Relaxed structures: MgSc3Pd2

Films of MgSc3Pd2 with (110) faces were cut to different thicknesses. Each has the bulk's composition, and bare surfaces. The in-plane lattice was held at the bulk's, and all atoms relaxed.

MgSc3Pd2 (P4/mmm), relaxed in PBEsol:
{"group": "P4/mmm", "cell": {"a": 3.352, "c": 10.137}, "sites": [["Mg", "1d", 0.5, 0.5, 0.5], ["Pd", "2h", 0.5, 0.5, 0.1573], ["Sc", "1a", 0, 0, 0], ["Sc", "2g", 0, 0, 0.3074]]}

MgSc3Pd2 (P4/mmm), relaxed in r2SCAN+D3(BJ)-ATM:
{"group": "P4/mmm", "cell": {"a": 3.366, "c": 10.184}, "sites": [["Mg", "1d", 0.5, 0.5, 0.5], ["Pd", "2h", 0.5, 0.5, 0.158], ["Sc", "1a", 0, 0, 0], ["Sc", "2g", 0, 0, 0.3083]]}

The (110) surface of MgSc3Pd2 (P4/mmm), 4.7 Å film, relaxed in r2SCAN:
12
Lattice="10.2898 0 0 0 4.7721 0 0 0 15.3742" pbc="T T F"
Mg 5.145 0 6.54
Sc 0 2.386 6.544
Sc 3.149 2.386 6.521
Sc 7.141 2.386 6.521
Pd 1.679 0 6.727
Pd 8.611 0 6.727
Pd 1.679 2.386 8.647
Pd 8.611 2.386 8.647
Sc 0 0 8.83
Mg 5.145 2.386 8.834
Sc 3.149 0 8.853
Sc 7.141 0 8.853

The (110) surface of MgSc3Pd2 (P4/mmm), 4.7 Å film, relaxed in PBEsol:
12
Lattice="10.1372 0 0 0 4.7407 0 0 0 15.3742" pbc="T T F"
Mg 5.069 0 6.521
Sc 0 2.37 6.533
Sc 3.11 2.37 6.529
Sc 7.028 2.37 6.529
Pd 1.643 0 6.735
Pd 8.494 0 6.735
Pd 1.643 2.37 8.639
Pd 8.494 2.37 8.639
Sc 0 0 8.842
Sc 3.11 0 8.845
Sc 7.028 0 8.845
Mg 5.069 2.37 8.853

The (110) surface of MgSc3Pd2 (P4/mmm), 4.7 Å film, relaxed in r2SCAN+D3(BJ)-ATM:
12
Lattice="10.1839 0 0 0 4.7602 0 0 0 15.3742" pbc="T T F"
Mg 5.092 0 6.502
Sc 0 2.38 6.541
Sc 3.144 2.38 6.515
Sc 7.04 2.38 6.515
Pd 1.673 0 6.728
Pd 8.511 0 6.728
Pd 1.673 2.38 8.647
Pd 8.511 2.38 8.647
Sc 0 0 8.833
Sc 3.144 0 8.859
Sc 7.04 0 8.859
Mg 5.092 2.38 8.872

The (110) surface of MgSc3Pd2 (P4/mmm), 7.1 Å film, relaxed in r2SCAN:
18
Lattice="10.2898 0 0 0 4.7721 0 0 0 17.7484" pbc="T T F"
Mg 5.145 0 6.386
Sc 3.147 2.386 6.503
Sc 7.143 2.386 6.503
Sc 0 2.386 6.557
Pd 1.67 0 6.749
Pd 8.62 0 6.749
Sc 0 0 8.874
Sc 3.236 0 8.874
Sc 7.054 0 8.874
Pd 1.668 2.386 8.874
Mg 5.145 2.386 8.874
Pd 8.621 2.386 8.874
Pd 1.67 0 10.999
Pd 8.62 0 10.999
Sc 0 2.386 11.191
Sc 3.147 2.386 11.246
Sc 7.143 2.386 11.246
Mg 5.145 0 11.362

The (110) surface of MgSc3Pd2 (P4/mmm), 7.1 Å film, relaxed in PBEsol:
18
Lattice="10.1372 0 0 0 4.7407 0 0 0 17.7484" pbc="T T F"
Mg 5.069 0 6.391
Sc 3.099 2.37 6.531
Sc 7.038 2.37 6.531
Sc 0 2.37 6.565
Pd 1.64 0 6.758
Pd 8.497 0 6.758
Sc 0 0 8.874
Sc 3.209 0 8.874
Sc 6.929 0 8.874
Pd 1.635 2.37 8.874
Mg 5.069 2.37 8.874
Pd 8.503 2.37 8.874
Pd 1.64 0 10.991
Pd 8.497 0 10.991
Sc 0 2.37 11.184
Sc 3.099 2.37 11.217
Sc 7.038 2.37 11.217
Mg 5.069 0 11.357

The (110) surface of MgSc3Pd2 (P4/mmm), 7.1 Å film, relaxed in r2SCAN+D3(BJ)-ATM:
18
Lattice="10.1839 0 0 0 4.7602 0 0 0 17.7484" pbc="T T F"
Mg 5.092 0 6.374
Sc 3.135 2.38 6.5
Sc 7.049 2.38 6.5
Sc 0 2.38 6.556
Pd 1.659 0 6.747
Pd 8.525 0 6.747
Sc 0 0 8.874
Sc 3.223 0 8.874
Sc 6.961 0 8.874
Pd 1.652 2.38 8.874
Mg 5.092 2.38 8.874
Pd 8.532 2.38 8.874
Pd 1.659 0 11.001
Pd 8.525 0 11.001
Sc 0 2.38 11.192
Sc 3.135 2.38 11.249
Sc 7.049 2.38 11.249
Mg 5.092 0 11.374

The (110) surface of MgSc3Pd2 (P4/mmm), 9.5 Å film, relaxed in r2SCAN:
24
Lattice="10.2898 0 0 0 4.7721 0 0 0 20.1225" pbc="T T F"
Mg 5.145 0 6.409
Sc 3.13 2.386 6.468
Sc 7.16 2.386 6.468
Sc 0 2.386 6.57
Pd 1.639 0 6.751
Pd 8.651 0 6.751
Pd 1.679 2.386 8.834
Mg 5.145 2.386 8.794
Pd 8.611 2.386 8.834
Sc 0 0 8.91
Sc 3.197 0 8.85
Sc 7.093 0 8.85
Sc 0 2.386 11.213
Pd 1.679 0 11.289
Mg 5.145 0 11.328
Pd 8.611 0 11.289
Sc 3.197 2.386 11.272
Sc 7.093 2.386 11.272
Pd 1.639 2.386 13.371
Pd 8.651 2.386 13.371
Sc 0 0 13.553
Sc 3.13 0 13.655
Sc 7.16 0 13.655
Mg 5.145 2.386 13.713

The (110) surface of MgSc3Pd2 (P4/mmm), 9.5 Å film, relaxed in PBEsol:
24
Lattice="10.1372 0 0 0 4.7407 0 0 0 20.1225" pbc="T T F"
Mg 5.069 0 6.42
Sc 3.083 2.37 6.497
Sc 7.054 2.37 6.497
Sc 0 2.37 6.566
Pd 1.611 0 6.771
Pd 8.526 0 6.771
Pd 1.644 2.37 8.825
Mg 5.069 2.37 8.806
Pd 8.493 2.37 8.825
Sc 0 0 8.924
Sc 3.162 0 8.868
Sc 6.975 0 8.868
Sc 0 2.37 11.198
Pd 1.644 0 11.298
Mg 5.069 0 11.317
Pd 8.493 0 11.298
Sc 3.162 2.37 11.254
Sc 6.975 2.37 11.254
Pd 1.611 2.37 13.352
Pd 8.526 2.37 13.352
Sc 0 0 13.556
Sc 3.083 0 13.626
Sc 7.054 0 13.626
Mg 5.069 2.37 13.703

The (110) surface of MgSc3Pd2 (P4/mmm), 9.5 Å film, relaxed in r2SCAN+D3(BJ)-ATM:
24
Lattice="10.1839 0 0 0 4.7602 0 0 0 20.1225" pbc="T T F"
Mg 5.092 0 6.389
Sc 3.121 2.38 6.464
Sc 7.063 2.38 6.464
Sc 0 2.38 6.572
Pd 1.63 0 6.752
Pd 8.554 0 6.752
Pd 1.665 2.38 8.837
Mg 5.092 2.38 8.803
Pd 8.519 2.38 8.837
Sc 0 0 8.916
Sc 3.187 0 8.853
Sc 6.997 0 8.853
Sc 0 2.38 11.206
Pd 1.665 0 11.285
Mg 5.092 0 11.32
Pd 8.519 0 11.285
Sc 3.187 2.38 11.269
Sc 6.997 2.38 11.269
Pd 1.63 2.38 13.37
Pd 8.554 2.38 13.37
Sc 0 0 13.55
Sc 3.121 0 13.659
Sc 7.063 0 13.659
Mg 5.092 2.38 13.734

The (110) surface of MgSc3Pd2 (P4/mmm), 11.9 Å film, relaxed in r2SCAN:
30
Lattice="10.2898 0 0 0 4.7721 0 0 0 22.4967" pbc="T T F"
Mg 5.145 0 6.406
Sc 0 2.386 6.536
Sc 3.129 2.386 6.471
Sc 7.161 2.386 6.471
Pd 1.639 0 6.729
Pd 8.65 0 6.729
Sc 3.186 0 8.842
Sc 7.104 0 8.842
Pd 1.658 2.386 8.826
Mg 5.145 2.386 8.824
Pd 8.632 2.386 8.826
Sc 0 0 8.891
Pd 1.632 0 11.248
Mg 5.145 0 11.248
Pd 8.657 0 11.248
Sc 0 2.386 11.248
Sc 3.155 2.386 11.248
Sc 7.135 2.386 11.248
Sc 0 0 13.606
Sc 3.186 0 13.655
Sc 7.104 0 13.655
Pd 1.658 2.386 13.671
Mg 5.145 2.386 13.672
Pd 8.632 2.386 13.671
Pd 1.639 0 15.768
Pd 8.65 0 15.768
Sc 0 2.386 15.961
Sc 3.129 2.386 16.025
Sc 7.161 2.386 16.025
Mg 5.145 0 16.09

The (110) surface of MgSc3Pd2 (P4/mmm), 11.9 Å film, relaxed in PBEsol:
30
Lattice="10.1372 0 0 0 4.7407 0 0 0 22.4967" pbc="T T F"
Mg 5.069 0 6.424
Sc 3.081 2.37 6.513
Sc 7.057 2.37 6.513
Sc 0 2.37 6.555
Pd 1.61 0 6.755
Pd 8.528 0 6.755
Pd 1.624 2.37 8.84
Mg 5.069 2.37 8.843
Pd 8.514 2.37 8.84
Sc 0 0 8.913
Sc 3.155 0 8.862
Sc 6.983 0 8.862
Pd 1.608 0 11.248
Mg 5.069 0 11.248
Pd 8.529 0 11.248
Sc 0 2.37 11.248
Sc 3.117 2.37 11.248
Sc 7.021 2.37 11.248
Sc 0 0 13.584
Sc 3.155 0 13.635
Sc 6.983 0 13.635
Pd 1.624 2.37 13.657
Mg 5.069 2.37 13.654
Pd 8.514 2.37 13.657
Pd 1.61 0 15.741
Pd 8.528 0 15.741
Sc 0 2.37 15.942
Sc 3.081 2.37 15.984
Sc 7.057 2.37 15.984
Mg 5.069 0 16.073

The (110) surface of MgSc3Pd2 (P4/mmm), 11.9 Å film, relaxed in r2SCAN+D3(BJ)-ATM:
30
Lattice="10.1839 0 0 0 4.7602 0 0 0 22.4967" pbc="T T F"
Mg 5.092 0 6.392
Sc 0 2.38 6.545
Sc 3.117 2.38 6.473
Sc 7.067 2.38 6.473
Pd 1.628 0 6.733
Pd 8.556 0 6.733
Sc 3.175 0 8.845
Sc 7.009 0 8.845
Pd 1.645 2.38 8.836
Mg 5.092 2.38 8.831
Pd 8.539 2.38 8.836
Sc 0 0 8.902
Pd 1.625 0 11.248
Mg 5.092 0 11.248
Pd 8.559 0 11.248
Sc 0 2.38 11.248
Sc 3.143 2.38 11.248
Sc 7.041 2.38 11.248
Sc 0 0 13.595
Sc 3.175 0 13.652
Sc 7.009 0 13.652
Pd 1.645 2.38 13.661
Mg 5.092 2.38 13.666
Pd 8.539 2.38 13.661
Pd 1.628 0 15.764
Pd 8.556 0 15.764
Sc 0 2.38 15.952
Sc 3.117 2.38 16.024
Sc 7.067 2.38 16.024
Mg 5.092 0 16.105
